Crystal record: SrZnInGa2 (Imm2)

The starting structure is a calculated one from the Alexandria database (agm005004381).

We optimised the atoms and lattice with plane-wave r2SCAN in our DFT code, keeping the symmetry. For comparison we relaxed it with the hybrid HSE06 (our DFT code).

Computing times, on virtual CPUs of a shared AMD EPYC server
Method | k-points | One run
r2SCAN (our DFT code) | 8×8×8 | 70 s on 1 CPU
rSCAN (GPAW) | 8×8×8 | not given
HISS (our DFT code) | 7×7×7 | 54 s on 4 CPUs
HSE06 (our DFT code) | 7×7×7 | 50 s on 4 CPUs
One run is the wall time to compute the 5-atom cell from scratch, at fixed geometry with those k-points, plus any analysis of its bands, orbitals and charges, which differs between methods.

The plasma energy is the unscreened one, from the bands' slopes on the Fermi surface, which was sampled on a fine grid of its own, and not on the k-mesh. It is not the plasmon's energy, which is shifted by transitions between bands. Among metals that have been measured, Drude fits to optical data mostly come within 10% of such values for simple and noble metals. They are up to about 40% lower for transition metals and their compounds, and lower still for strongly correlated ones. The mean over directions is a root mean square. The resistivity is only the part that phonons cause in a perfect, ordered crystal, by the Boltzmann equation with harmonic phonons and no thermal expansion. In tests, half of 74 compounds measured 1.1 to 2 times r2SCAN's value, or 1.2 to 2.1 times PBEsol's, in part from their defects. A quarter measured more, carbides often several times as much, and a few about a third less than was computed. The mean over directions is the inverse of the mean conductivity, and is near a polycrystal's value. HSE06 tends to make a metal's bands too wide and its moments too large, so a GGA is often nearer to measurement.

Property | r2SCAN | HSE06
Formation energy (eV/atom) | −0.428 | −0.388
Volume per atom (Å³) | 22.17 | 22.65
Resistivity from phonons at 300 K (mean over directions), in μΩ cm | 14.9 | n/a
Drude plasma energy (mean over directions), in eV | 5.13 | n/a

It has no band gap in r2SCAN. It has none in HISS or HSE06 either.

At 0 K, r2SCAN finds no imaginary vibration in a supercell of 135 atoms.

Orthorhombic, Imm2 (No. 44), with a = 4.407 Å, b = 4.414 Å, c = 11.397 Å
Zn 2a (0, 0, 0.6111)
Ga 2a (0, 0, 0.3933), 2b (1/2, 0, 0.2481)
Sr 2a (0, 0, 0.0004)
In 2b (0, 1/2, 0.2486)